Crystal record: SrNiPdSi (P63mc)

SrNiPdSi was modelled from SrNiCuSi (R3m) by replacing Cu by Pd, then relaxing it anew from a structure of space group P63mc.

The geometry is from r2SCAN (VASP, 450 eV cutoff) under symmetry constraints. Single-point runs followed with the hybrid HSE06 (VASP). Values from the machine-learned potential PET-OMat-S and SOGGA (VASP) follow a separate relaxation.

Computing times, on virtual CPUs of a shared Intel Xeon server
Method | k-points | One run
r2SCAN (VASP) | 11×11×4 | not given
r2SCAN (GPAW) | 11×11×4 | 3.1 min on 8 CPUs
SOGGA (VASP) | 11×11×4 | not given
SCAN (VASP) | 11×11×4 | not given
HSE06 (VASP) | 10×10×4 | not given
PET-OMat-S | n/a | under 1 s on 1 CPU
One run is the wall time to compute the 8-atom cell from scratch, at fixed geometry with those k-points, plus any analysis of its bands, orbitals and charges, which differs between methods. HSE06 (VASP) takes its exact exchange from every second k-point along each axis.

The properties listed below are for a state with no moment on Ni. HSE06 tends to make a metal's bands too wide and its moments too large, so a GGA is often nearer to measurement. SOGGA is a GGA for solids, which keeps the gradient expansion to second order. The density of states is a broadened average over interpolated bands, and can be 20% or more from the value at the Fermi level itself. The k-mesh alone can make changes of about 3% in the density of states, so its trend here is hardly resolved.

Property | Method and value
Formation energy (eV/atom) | r2SCAN gives −0.594, PET-OMat-S gives −0.575, SOGGA gives −0.584
Volume per atom (Å³) | r2SCAN gives 19.81, PET-OMat-S gives 20.03, SOGGA gives 19.21
Bulk modulus (GPa) | PET-OMat-S gives 69
Density of states at E_F (states/eV per atom) | r2SCAN gives 0.52, HSE06 gives 0.45, SOGGA gives 0.55

It has no band gap in r2SCAN. It has none in HSE06 either.

At 0 K, PET-OMat-S finds no imaginary vibration in a supercell of 32 atoms.

data_SrNiPdSi
_symmetry_space_group_name_H-M 'P63mc'
_symmetry_Int_Tables_number 186
_cell_length_a 4.142
_cell_length_b 4.142
_cell_length_c 10.669
_cell_angle_alpha 90
_cell_angle_beta 90
_cell_angle_gamma 120
loop_
_atom_site_label
_atom_site_fract_x
_atom_site_fract_y
_atom_site_fract_z
Si1 0 0 0.2612
Ni1 0.3333 0.6667 0.2912
Pd1 0.6667 0.3333 0.2087
Sr1 0.3333 0.6667 0.0015